Computed properties of AgGaOS (Pmm2)

The starting structure is that of SnO (P4/nmm), with Sn replaced by equal parts of Ag and Ga and half of the O replaced by S in one ordered arrangement.

Structure relaxed by PBE+D3(BJ) in the program VASP.

Computing times, on virtual CPUs of a shared server
Method | k-points | One run
PBE+D3(BJ) (VASP) | 10×11×6 | 89 s on 1 CPU
r2SCAN+D3(BJ) (VASP) | 10×11×6 | 5.6 min on 1 CPU
One run is the wall time to compute the 4-atom cell from scratch, at fixed geometry with those k-points, plus any analysis of its bands, orbitals and charges, which differs between methods.

The density of states is a broadened average over interpolated bands, and can be 20% or more from the value at the Fermi level itself. The orbitals' densities at the program's own Fermi level add up to more than the PBE+D3(BJ) density of states. Two such values in three are over 10% too low, and some by half. The formation energy's elemental references include the S8 molecule.

Property | PBE+D3(BJ)
Formation energy (eV/atom) | −0.767
Bulk modulus (GPa) | 84
Density of states within 0.4 eV of E_F (states/eV per atom) | 0.10
Shear modulus (GPa) | 19

At 0 K, PBE+D3(BJ) finds no imaginary vibration at the zone centre.

{"space_group": "Pmm2 (No. 25)", "abc_angstrom": [3.283, 3.639, 5.776], "angles": [90, 90, 90], "sites": [["O", "1d", 0.5, 0.5, 0.3282], ["S", "1a", 0, 0, 0.9226], ["Ga", "1b", 0, 0.5, 0.1588], ["Ag", "1c", 0.5, 0, 0.5904]]}